Relaxed structures: Bi2Te2Se

In Bi2Te2Se, every Bi atom was replaced by As or Sb. Each began in the structure of Bi2Te2Se, and the atoms and the lattice relaxed within its symmetry.

Bi2Te2Se (P21/m), relaxed in r2SCAN (our DFT code):
{"group": "P2_1/m", "cell": {"a": 6.427, "b": 4.383, "c": 12.33, "beta": 100.78}, "sites": [["Bi", "2e", 0.1041, 0.75, 0.1505], ["Bi", "2e", 0.2796, 0.75, 0.5858], ["Se", "2e", 0.2466, 0.25, 0.0387], ["Te", "2e", 0.1576, 0.25, 0.378], ["Te", "2e", 0.3877, 0.25, 0.756]]}

Bi2Te2Se (P21/m), relaxed in PBEsol (our DFT code):
{"group": "P2_1/m", "cell": {"a": 6.24, "b": 4.333, "c": 12.123, "beta": 100.85}, "sites": [["Bi", "2e", 0.0989, 0.75, 0.1511], ["Bi", "2e", 0.2808, 0.75, 0.5839], ["Se", "2e", 0.2574, 0.25, 0.039], ["Te", "2e", 0.1792, 0.25, 0.3783], ["Te", "2e", 0.3767, 0.25, 0.7595]]}

Bi2Te2Se (P21/m), relaxed in MS1 (VASP):
{"group": "P2_1/m", "cell": {"a": 6.278, "b": 4.389, "c": 12.351, "beta": 101.66}, "sites": [["Bi", "2e", 0.1069, 0.75, 0.1521], ["Bi", "2e", 0.2784, 0.75, 0.5848], ["Se", "2e", 0.2504, 0.25, 0.0408], ["Te", "2e", 0.1832, 0.25, 0.3827], ["Te", "2e", 0.3719, 0.25, 0.7569]]}

Bi2Te2Se (P21/m), relaxed in LDA (CP2K):
{"group": "P2_1/m", "cell": {"a": 6.253, "b": 4.297, "c": 12.049, "beta": 100.29}, "sites": [["Bi", "2e", 0.1003, 0.75, 0.1509], ["Bi", "2e", 0.2831, 0.75, 0.5831], ["Se", "2e", 0.259, 0.25, 0.0365], ["Te", "2e", 0.1696, 0.25, 0.3773], ["Te", "2e", 0.3813, 0.25, 0.7593]]}

As2Te2Se (P21/m), relaxed in PBEsol (our DFT code):
{"group": "P2_1/m", "cell": {"a": 5.73, "b": 3.867, "c": 12.294, "beta": 94.1}, "sites": [["As", "2e", 0.2319, 0.25, 0.4048], ["As", "2e", 0.328, 0.25, 0.7919], ["Se", "2e", 0.3525, 0.75, 0.9225], ["Te", "2e", 0.2073, 0.75, 0.2387], ["Te", "2e", 0.2596, 0.75, 0.5861]]}

As2Te2Se (P21/m), relaxed in MS1 (VASP):
{"group": "P2_1/m", "cell": {"a": 5.751, "b": 3.881, "c": 12.809, "beta": 94.24}, "sites": [["As", "2e", 0.2322, 0.25, 0.4109], ["As", "2e", 0.3396, 0.25, 0.7862], ["Se", "2e", 0.3614, 0.75, 0.9108], ["Te", "2e", 0.2034, 0.75, 0.2508], ["Te", "2e", 0.2594, 0.75, 0.5832]]}

As2Te2Se (P21/m), relaxed in LDA (CP2K):
{"group": "P2_1/m", "cell": {"a": 5.723, "b": 3.849, "c": 12.076, "beta": 94.15}, "sites": [["As", "2e", 0.239, 0.25, 0.401], ["As", "2e", 0.3154, 0.25, 0.7927], ["Se", "2e", 0.3415, 0.75, 0.9267], ["Te", "2e", 0.213, 0.75, 0.2322], ["Te", "2e", 0.2623, 0.75, 0.5867]]}

Sb2Te2Se (P21/m), relaxed in r2SCAN (our DFT code):
{"group": "P2_1/m", "cell": {"a": 6.521, "b": 4.219, "c": 11.942, "beta": 100.0}, "sites": [["Sb", "2e", 0.116, 0.75, 0.1517], ["Sb", "2e", 0.2985, 0.75, 0.5762], ["Se", "2e", 0.2468, 0.25, 0.035], ["Te", "2e", 0.1045, 0.25, 0.3725], ["Te", "2e", 0.4193, 0.25, 0.7482]]}

Sb2Te2Se (P21/m), relaxed in PBEsol (our DFT code):
{"group": "P2_1/m", "cell": {"a": 6.247, "b": 4.177, "c": 11.57, "beta": 97.7}, "sites": [["Sb", "2e", 0.0956, 0.75, 0.1522], ["Sb", "2e", 0.3076, 0.75, 0.5698], ["Se", "2e", 0.2567, 0.25, 0.0339], ["Te", "2e", 0.1164, 0.25, 0.3708], ["Te", "2e", 0.4183, 0.25, 0.7476]]}

Sb2Te2Se (P21/m), relaxed in MS1 (VASP):
{"group": "P2_1/m", "cell": {"a": 6.375, "b": 4.214, "c": 11.785, "beta": 99.06}, "sites": [["Sb", "2e", 0.1043, 0.75, 0.1542], ["Sb", "2e", 0.3061, 0.75, 0.5693], ["Se", "2e", 0.2498, 0.25, 0.0374], ["Te", "2e", 0.1073, 0.25, 0.3719], ["Te", "2e", 0.4225, 0.25, 0.744]]}

Sb2Te2Se (P21/m), relaxed in LDA (CP2K):
{"group": "P2_1/m", "cell": {"a": 6.267, "b": 4.17, "c": 11.558, "beta": 97.98}, "sites": [["Sb", "2e", 0.101, 0.75, 0.1513], ["Sb", "2e", 0.3043, 0.75, 0.5716], ["Se", "2e", 0.2578, 0.25, 0.0312], ["Te", "2e", 0.1189, 0.25, 0.3709], ["Te", "2e", 0.4137, 0.25, 0.75]]}
